Relaxed structures: Cu2CdSiTe4

In Cu2CdSiTe4, one Cu atom in 8 was replaced by Ti, Cr or Mo. All runs used one cell of 32 atoms, in which the atoms and the lattice relaxed.

Ti substituting for Cu in Cu2CdSiTe4 (I-42m), 1 in 8, spin-polarized, relaxed in r2SCAN:
{"group": "I-4", "cell": {"a": 8.773, "c": 23.872}, "sites": [["Cd", "8g", 0.2436, 0.7497, 0.3775], ["Cu", "2a", 0, 0, 0], ["Cu", "2b", 0, 0, 0.5], ["Cu", "2c", 0, 0.5, 0.25], ["Cu", "4e", 0, 0, 0.2536], ["Cu", "4f", 0, 0.5, 0.5017], ["Si", "8g", 0.2451, 0.2525, 0.3769], ["Te", "8g", 0.0175, 0.2362, 0.8115], ["Te", "8g", 0.0186, 0.748, 0.0559], ["Te", "8g", 0.0187, 0.252, 0.308], ["Te", "8g", 0.0202, 0.7512, 0.5575], ["Ti", "2d", 0, 0.5, 0.75]]}

Ti substituting for Cu in Cu2CdSiTe4 (I-42m), 1 in 8, spin-polarized, relaxed in PBEsol (doubtful):
{"group": "I-4", "cell": {"a": 8.673, "c": 23.726}, "sites": [["Cd", "8g", 0.243, 0.7506, 0.3773], ["Cu", "2a", 0, 0, 0], ["Cu", "2b", 0, 0, 0.5], ["Cu", "2c", 0, 0.5, 0.25], ["Cu", "4e", 0, 0, 0.2543], ["Cu", "4f", 0, 0.5, 0.5018], ["Si", "8g", 0.2467, 0.7472, 0.1233], ["Te", "8g", 0.0139, 0.2382, 0.8092], ["Te", "8g", 0.0159, 0.7482, 0.0553], ["Te", "8g", 0.0185, 0.2525, 0.3075], ["Te", "8g", 0.0191, 0.7512, 0.5568], ["Ti", "2d", 0, 0.5, 0.75]]}

Cr substituting for Cu in Cu2CdSiTe4 (I-42m), 1 in 8, spin-polarized, relaxed in r2SCAN:
{"group": "I-4", "cell": {"a": 8.733, "c": 23.824}, "sites": [["Cd", "8g", 0.2471, 0.749, 0.3764], ["Cr", "2d", 0, 0.5, 0.75], ["Cu", "2a", 0, 0, 0], ["Cu", "2b", 0, 0, 0.5], ["Cu", "2c", 0, 0.5, 0.25], ["Cu", "4e", 0, 0, 0.2518], ["Cu", "4f", 0, 0.5, 0.5021], ["Si", "8g", 0.247, 0.7474, 0.1238], ["Te", "8g", 0.02, 0.7476, 0.056], ["Te", "8g", 0.0204, 0.251, 0.308], ["Te", "8g", 0.0205, 0.2392, 0.8113], ["Te", "8g", 0.0212, 0.7513, 0.5581]]}

Cr substituting for Cu in Cu2CdSiTe4 (I-42m), 1 in 8, spin-polarized, relaxed in PBEsol:
{"group": "I-4", "cell": {"a": 8.654, "c": 23.603}, "sites": [["Cd", "8g", 0.2469, 0.7492, 0.3762], ["Cr", "2d", 0, 0.5, 0.75], ["Cu", "2a", 0, 0, 0], ["Cu", "2b", 0, 0, 0.5], ["Cu", "2c", 0, 0.5, 0.25], ["Cu", "4e", 0, 0, 0.2519], ["Cu", "4f", 0, 0.5, 0.5018], ["Si", "8g", 0.2475, 0.2524, 0.3762], ["Te", "8g", 0.0184, 0.748, 0.0555], ["Te", "8g", 0.0185, 0.2404, 0.8101], ["Te", "8g", 0.0189, 0.251, 0.3072], ["Te", "8g", 0.0193, 0.7511, 0.5574]]}

Mo substituting for Cu in Cu2CdSiTe4 (I-42m), 1 in 8, spin-polarized, relaxed in r2SCAN:
{"group": "I-4", "cell": {"a": 8.734, "c": 23.84}, "sites": [["Cd", "8g", 0.2425, 0.7515, 0.3765], ["Cu", "2a", 0, 0, 0], ["Cu", "2b", 0, 0, 0.5], ["Cu", "2c", 0, 0.5, 0.25], ["Cu", "4e", 0, 0, 0.2531], ["Cu", "4f", 0, 0.5, 0.5015], ["Mo", "2d", 0, 0.5, 0.75], ["Si", "8g", 0.2471, 0.7498, 0.1238], ["Te", "8g", 0.0129, 0.2447, 0.8077], ["Te", "8g", 0.0174, 0.7488, 0.0565], ["Te", "8g", 0.0211, 0.7508, 0.5577], ["Te", "8g", 0.0223, 0.2518, 0.3079]]}

Mo substituting for Cu in Cu2CdSiTe4 (I-42m), 1 in 8, spin-polarized, relaxed in PBEsol:
{"group": "I-4", "cell": {"a": 8.656, "c": 23.642}, "sites": [["Cd", "8g", 0.2407, 0.7522, 0.3767], ["Cu", "2a", 0, 0, 0], ["Cu", "2b", 0, 0, 0.5], ["Cu", "2c", 0, 0.5, 0.25], ["Cu", "4e", 0, 0, 0.253], ["Cu", "4f", 0, 0.5, 0.5016], ["Mo", "2d", 0, 0.5, 0.75], ["Si", "8g", 0.2466, 0.7506, 0.1238], ["Te", "8g", 0.0099, 0.2451, 0.8072], ["Te", "8g", 0.0151, 0.7487, 0.0558], ["Te", "8g", 0.02, 0.7509, 0.557], ["Te", "8g", 0.0215, 0.2518, 0.307]]}
